Relaxed structures: Sn3Ge4Si5

One point defect at a time was put into Sn3Ge4Si5: Si vacancy (site 1 of 5); Si vacancy (site 4 of 5). The perfect cell has 36 atoms. Its lattice was held, and the atoms relaxed.

A neutral Si vacancy (site 1 of 5) in Sn3Ge4Si5 (P3m1), 36-atom cell, relaxed in PBEsol (VASP):
{"group": "P31m", "cell": {"a": 7.049, "c": 20.244}, "sites": [["Ge", "1a", 0, 0, 0.7092], ["Ge", "2b", "1/3", "2/3", 0.7155], ["Ge", "3c", 0, 0.6601, 0.5285], ["Ge", "3c", 0, 0.6793, 0.1648], ["Ge", "3c", 0, 0.6872, 0.9915], ["Si", "1a", 0, 0, 0.1037], ["Si", "1a", 0, 0, 0.8289], ["Si", "2b", "1/3", "2/3", 0.0179], ["Si", "2b", "1/3", "2/3", 0.1336], ["Si", "2b", "1/3", "2/3", 0.8363], ["Si", "3c", 0, 0.6739, 0.8699], ["Si", "3c", 0, 0.6764, 0.2853], ["Sn", "1a", 0, 0, 0.3414], ["Sn", "1a", 0, 0, 0.4812], ["Sn", "2b", "1/3", "2/3", 0.3317], ["Sn", "2b", "1/3", "2/3", 0.4733], ["Sn", "3c", 0, 0.6615, 0.6602]]}

A neutral Si vacancy (site 4 of 5) in Sn3Ge4Si5 (P3m1), 36-atom cell, spin-polarized, relaxed in PBEsol (VASP):
{"group": "P31m", "cell": {"a": 7.049, "c": 20.244}, "sites": [["Ge", "1a", 0, 0, 0.1717], ["Ge", "1a", 0, 0, 0.5278], ["Ge", "1a", 0, 0, 0.9599], ["Ge", "2b", "1/3", "2/3", 0.1673], ["Ge", "2b", "1/3", "2/3", 0.5337], ["Ge", "2b", "1/3", "2/3", 0.9791], ["Ge", "3c", 0, 0.3259, 0.7182], ["Si", "1a", 0, 0, 0.2916], ["Si", "2b", "1/3", "2/3", 0.288], ["Si", "2b", "1/3", "2/3", 0.8601], ["Si", "3c", 0, 0.3265, 0.012], ["Si", "3c", 0, 0.3285, 0.13], ["Si", "3c", 0, 0.3285, 0.8368], ["Sn", "1a", 0, 0, 0.6582], ["Sn", "2b", "1/3", "2/3", 0.6656], ["Sn", "3c", 0, 0.3363, 0.3381], ["Sn", "3c", 0, 0.3384, 0.4789]]}
